Relaxed structures: HfZrSi2O8

In HfZrSi2O8, every Zr atom was replaced by Ti, Ge or Sn. Each began in the structure of HfZrSi2O8, and the atoms and the lattice relaxed within its symmetry.

HfTiSi2O8 (I-4m2), held on the lattice of HfZrSi2O8, relaxed in PBEsol (VASP):
{"group": "I-4m2", "cell": {"a": 6.59, "c": 5.973}, "sites": [["Hf", "2d", 0, 0.5, 0.75], ["O", "8i", 0, 0.1822, 0.6879], ["O", "8i", 0, 0.3121, 0.0661], ["Si", "2b", 0, 0, 0.5], ["Si", "2c", 0, 0.5, 0.25], ["Ti", "2a", 0, 0, 0]]}
